Relaxed structures: ZrNbCu2Sn4

Hydrostatic pressure was applied to ZrNbCu2Sn4. The atoms and the lattice relaxed at each pressure.

ZrNbCu2Sn4 (Cm), at 4 GPa, relaxed in r2SCAN:
{"group": "Cm", "cell": {"a": 17.191, "b": 5.729, "c": 9.114, "beta": 90.08}, "sites": [["Cu", "4b", 0.0888, 0.2499, 0.26], ["Cu", "4b", 0.2523, 0.2541, 0.2596], ["Cu", "4b", 0.4089, 0.249, 0.2605], ["Nb", "2a", 0.1653, 0, 0.5179], ["Nb", "2a", 0.3335, 0, 0.9959], ["Nb", "2a", 0.3343, 0.5, 0.5196], ["Sn", "2a", 0.1701, 0.5, 0.439], ["Sn", "2a", 0.1711, 0, 0.0813], ["Sn", "2a", 0.3294, 0, 0.444], ["Sn", "2a", 0.3328, 0.5, 0.0745], ["Sn", "2a", 0.4976, 0, 0.0943], ["Sn", "2a", 0.4992, 0.5, 0.4257], ["Sn", "4b", 0.0832, 0.2495, 0.7564], ["Sn", "4b", 0.25, 0.2496, 0.7569], ["Sn", "4b", 0.4168, 0.2501, 0.7582], ["Zr", "2a", 0.0017, 0, 0.0091], ["Zr", "2a", 0.1655, 0.5, 0.0052], ["Zr", "2a", 0.4995, 0, 0.5065]]}

ZrNbCu2Sn4 (Cm), at 4 GPa, relaxed in PBEsol:
{"group": "Cm", "cell": {"a": 17.087, "b": 5.695, "c": 9.012, "beta": 90.06}, "sites": [["Cu", "4b", 0.0884, 0.2501, 0.26], ["Cu", "4b", 0.2522, 0.2533, 0.2596], ["Cu", "4b", 0.4094, 0.2492, 0.2602], ["Nb", "2a", 0.1652, 0, 0.5168], ["Nb", "2a", 0.3335, 0, 0.9972], ["Nb", "2a", 0.3345, 0.5, 0.5186], ["Sn", "2a", 0.17, 0.5, 0.4409], ["Sn", "2a", 0.1708, 0, 0.0791], ["Sn", "2a", 0.3297, 0, 0.4457], ["Sn", "2a", 0.3327, 0.5, 0.0727], ["Sn", "2a", 0.4977, 0, 0.0911], ["Sn", "2a", 0.4992, 0.5, 0.4284], ["Sn", "4b", 0.0832, 0.2495, 0.7567], ["Sn", "4b", 0.25, 0.2497, 0.757], ["Sn", "4b", 0.4169, 0.2501, 0.7584], ["Zr", "2a", 0.0017, 0, 0.0099], ["Zr", "2a", 0.1654, 0.5, 0.006], ["Zr", "2a", 0.4996, 0, 0.506]]}

ZrNbCu2Sn4 (Cm), at 8 GPa, relaxed in r2SCAN:
{"group": "Cm", "cell": {"a": 17.044, "b": 5.68, "c": 9.004, "beta": 90.06}, "sites": [["Cu", "4b", 0.0885, 0.2497, 0.26], ["Cu", "4b", 0.2523, 0.253, 0.2596], ["Cu", "4b", 0.4092, 0.2493, 0.2603], ["Nb", "2a", 0.1653, 0, 0.517], ["Nb", "2a", 0.3335, 0, 0.9968], ["Nb", "2a", 0.3344, 0.5, 0.5189], ["Sn", "2a", 0.17, 0.5, 0.4398], ["Sn", "2a", 0.1709, 0, 0.0799], ["Sn", "2a", 0.3297, 0, 0.4452], ["Sn", "2a", 0.3327, 0.5, 0.0735], ["Sn", "2a", 0.4976, 0, 0.0927], ["Sn", "2a", 0.4992, 0.5, 0.4273], ["Sn", "4b", 0.0832, 0.2495, 0.7565], ["Sn", "4b", 0.2499, 0.2497, 0.757], ["Sn", "4b", 0.4169, 0.2501, 0.7583], ["Zr", "2a", 0.0016, 0, 0.0096], ["Zr", "2a", 0.1654, 0.5, 0.0057], ["Zr", "2a", 0.4996, 0, 0.506]]}

ZrNbCu2Sn4 (Cm), at 8 GPa, relaxed in PBEsol:
{"group": "Cm", "cell": {"a": 16.945, "b": 5.647, "c": 8.91, "beta": 90.06}, "sites": [["Cu", "4b", 0.0883, 0.2498, 0.26], ["Cu", "4b", 0.2522, 0.2525, 0.2597], ["Cu", "4b", 0.4096, 0.2492, 0.26], ["Nb", "2a", 0.1651, 0, 0.5161], ["Nb", "2a", 0.3335, 0, 0.9978], ["Nb", "2a", 0.3347, 0.5, 0.5179], ["Sn", "2a", 0.1699, 0.5, 0.4418], ["Sn", "2a", 0.1706, 0, 0.0777], ["Sn", "2a", 0.3299, 0, 0.4469], ["Sn", "2a", 0.3326, 0.5, 0.0717], ["Sn", "2a", 0.4978, 0, 0.0897], ["Sn", "2a", 0.4992, 0.5, 0.4297], ["Sn", "4b", 0.0831, 0.2495, 0.7569], ["Sn", "4b", 0.25, 0.2497, 0.757], ["Sn", "4b", 0.4169, 0.2501, 0.7585], ["Zr", "2a", 0.0015, 0, 0.0104], ["Zr", "2a", 0.1654, 0.5, 0.0064], ["Zr", "2a", 0.4996, 0, 0.5057]]}

ZrNbCu2Sn4 (Cm), at 16 GPa, relaxed in r2SCAN:
{"group": "Cm", "cell": {"a": 16.801, "b": 5.599, "c": 8.821, "beta": 90.04}, "sites": [["Cu", "4b", 0.0904, 0.2506, 0.7399], ["Cu", "4b", 0.2478, 0.2483, 0.7403], ["Cu", "4b", 0.4118, 0.2504, 0.7401], ["Nb", "2a", 0.1654, 0, 0.4823], ["Nb", "2a", 0.1665, 0.5, 0.0019], ["Nb", "2a", 0.3347, 0.5, 0.4844], ["Sn", "2a", 0.0008, 0, 0.5702], ["Sn", "2a", 0.0023, 0.5, 0.91], ["Sn", "2a", 0.1674, 0, 0.928], ["Sn", "2a", 0.17, 0.5, 0.5528], ["Sn", "2a", 0.3295, 0.5, 0.9223], ["Sn", "2a", 0.33, 0, 0.5587], ["Sn", "4b", 0.083, 0.25, 0.2415], ["Sn", "4b", 0.2501, 0.2502, 0.2429], ["Sn", "4b", 0.4169, 0.2504, 0.2433], ["Zr", "2a", 0.0003, 0.5, 0.4948], ["Zr", "2a", 0.3346, 0, 0.9935], ["Zr", "2a", 0.4985, 0.5, 0.9893]]}

ZrNbCu2Sn4 (Cm), at 16 GPa, relaxed in PBEsol:
{"group": "Cm", "cell": {"a": 16.703, "b": 5.567, "c": 8.738, "beta": 90.03}, "sites": [["Cu", "4b", 0.0899, 0.2506, 0.7401], ["Cu", "4b", 0.2479, 0.2487, 0.7403], ["Cu", "4b", 0.4122, 0.2504, 0.7401], ["Nb", "2a", 0.1654, 0, 0.483], ["Nb", "2a", 0.1665, 0.5, 0.0009], ["Nb", "2a", 0.3347, 0.5, 0.4852], ["Sn", "2a", 0.0008, 0, 0.5676], ["Sn", "2a", 0.0021, 0.5, 0.9131], ["Sn", "2a", 0.1674, 0, 0.9296], ["Sn", "2a", 0.1697, 0.5, 0.5514], ["Sn", "2a", 0.3298, 0.5, 0.9243], ["Sn", "2a", 0.3302, 0, 0.557], ["Sn", "4b", 0.083, 0.2499, 0.2414], ["Sn", "4b", 0.2501, 0.2502, 0.2427], ["Sn", "4b", 0.4169, 0.2504, 0.243], ["Zr", "2a", 0.0002, 0.5, 0.4949], ["Zr", "2a", 0.3346, 0, 0.9928], ["Zr", "2a", 0.4986, 0.5, 0.9889]]}
